Relaxed structures: MgHfAs2

In MgHfAs2, every Mg atom was replaced by Cu, Zn or Cd. Each began in the structure of MgHfAs2, and the atoms and the lattice relaxed within its symmetry.

MgHfAs2 (R-3m), relaxed in BEEF-vdW (VASP):
{"group": "R-3m", "cell": {"a": 3.861, "c": 19.404}, "sites": [["As", "6c", 0, 0, 0.2483], ["Hf", "3b", 0, 0, 0.5], ["Mg", "3a", 0, 0, 0]]}

MgHfAs2 (R-3m), relaxed in r2SCAN+SOC (our DFT code):
{"group": "R-3m", "cell": {"a": 3.846, "c": 19.215}, "sites": [["As", "6c", 0, 0, 0.248], ["Hf", "3b", 0, 0, 0.5], ["Mg", "3a", 0, 0, 0]]}

MgHfAs2 (R-3m), relaxed in HSE06 (our DFT code):
{"group": "R-3m", "cell": {"a": 3.847, "c": 19.238}, "sites": [["As", "6c", 0, 0, 0.2482], ["Hf", "3b", 0, 0, 0.5], ["Mg", "3a", 0, 0, 0]]}

CuHfAs2 (R-3m), unstable to distortion according to a learned potential, relaxed in PBEsol (our DFT code):
{"group": "R-3m", "cell": {"a": 3.786, "c": 17.461}, "sites": [["As", "6c", 0, 0, 0.2564], ["Cu", "3a", 0, 0, 0], ["Hf", "3b", 0, 0, 0.5]]}

CuHfAs2 (R-3m), unstable to distortion according to a learned potential, relaxed in BEEF-vdW (VASP):
{"group": "R-3m", "cell": {"a": 3.857, "c": 17.971}, "sites": [["As", "6c", 0, 0, 0.254], ["Cu", "3a", 0, 0, 0], ["Hf", "3b", 0, 0, 0.5]]}

CuHfAs2 (R-3m), unstable to distortion according to a learned potential, relaxed in HSE06 (our DFT code):
{"group": "R-3m", "cell": {"a": 3.842, "c": 17.752}, "sites": [["As", "6c", 0, 0, 0.2538], ["Cu", "3a", 0, 0, 0], ["Hf", "3b", 0, 0, 0.5]]}

ZnHfAs2 (R-3m), unstable to distortion according to a learned potential, relaxed in PBEsol (our DFT code):
{"group": "R-3m", "cell": {"a": 3.743, "c": 18.922}, "sites": [["As", "6c", 0, 0, 0.2525], ["Hf", "3b", 0, 0, 0.5], ["Zn", "3a", 0, 0, 0]]}

ZnHfAs2 (R-3m), unstable to distortion according to a learned potential, relaxed in BEEF-vdW (VASP):
{"group": "R-3m", "cell": {"a": 3.824, "c": 19.296}, "sites": [["As", "6c", 0, 0, 0.2507], ["Hf", "3b", 0, 0, 0.5], ["Zn", "3a", 0, 0, 0]]}

ZnHfAs2 (R-3m), unstable to distortion according to a learned potential, relaxed in HSE06 (our DFT code):
{"group": "R-3m", "cell": {"a": 3.81, "c": 18.907}, "sites": [["As", "6c", 0, 0, 0.2515], ["Hf", "3b", 0, 0, 0.5], ["Zn", "3a", 0, 0, 0]]}

CdHfAs2 (R-3m), unstable to distortion according to a learned potential, relaxed in PBEsol (our DFT code):
{"group": "R-3m", "cell": {"a": 3.849, "c": 19.774}, "sites": [["As", "6c", 0, 0, 0.2453], ["Cd", "3a", 0, 0, 0], ["Hf", "3b", 0, 0, 0.5]]}

CdHfAs2 (R-3m), unstable to distortion according to a learned potential, relaxed in BEEF-vdW (VASP):
{"group": "R-3m", "cell": {"a": 3.922, "c": 20.32}, "sites": [["As", "6c", 0, 0, 0.2433], ["Cd", "3a", 0, 0, 0], ["Hf", "3b", 0, 0, 0.5]]}

CdHfAs2 (R-3m), unstable to distortion according to a learned potential, relaxed in r2SCAN+SOC (our DFT code):
{"group": "R-3m", "cell": {"a": 3.902, "c": 19.799}, "sites": [["As", "6c", 0, 0, 0.2446], ["Cd", "3a", 0, 0, 0], ["Hf", "3b", 0, 0, 0.5]]}

CdHfAs2 (R-3m), unstable to distortion according to a learned potential, relaxed in HSE06 (our DFT code):
{"group": "R-3m", "cell": {"a": 3.908, "c": 19.791}, "sites": [["As", "6c", 0, 0, 0.2447], ["Cd", "3a", 0, 0, 0], ["Hf", "3b", 0, 0, 0.5]]}

CdHfAs2 (R-3m), held on the lattice of MgHfAs2, relaxed in r2SCAN (our DFT code):
{"group": "R-3m", "cell": {"a": 3.847, "c": 19.219}, "sites": [["As", "6c", 0, 0, 0.2458], ["Cd", "3a", 0, 0, 0], ["Hf", "3b", 0, 0, 0.5]]}

CdHfAs2 (R-3m), held on the lattice of MgHfAs2, relaxed in PBEsol (our DFT code):
{"group": "R-3m", "cell": {"a": 3.805, "c": 19.191}, "sites": [["As", "6c", 0, 0, 0.2464], ["Cd", "3a", 0, 0, 0], ["Hf", "3b", 0, 0, 0.5]]}

CdHfAs2 (R-3m), held on the lattice of MgHfAs2, relaxed in BEEF-vdW (VASP):
{"group": "R-3m", "cell": {"a": 3.861, "c": 19.404}, "sites": [["As", "6c", 0, 0, 0.2452], ["Cd", "3a", 0, 0, 0], ["Hf", "3b", 0, 0, 0.5]]}

CdHfAs2 (R-3m), held on the lattice of MgHfAs2, relaxed in HSE06 (our DFT code):
{"group": "R-3m", "cell": {"a": 3.847, "c": 19.238}, "sites": [["As", "6c", 0, 0, 0.246], ["Cd", "3a", 0, 0, 0], ["Hf", "3b", 0, 0, 0.5]]}
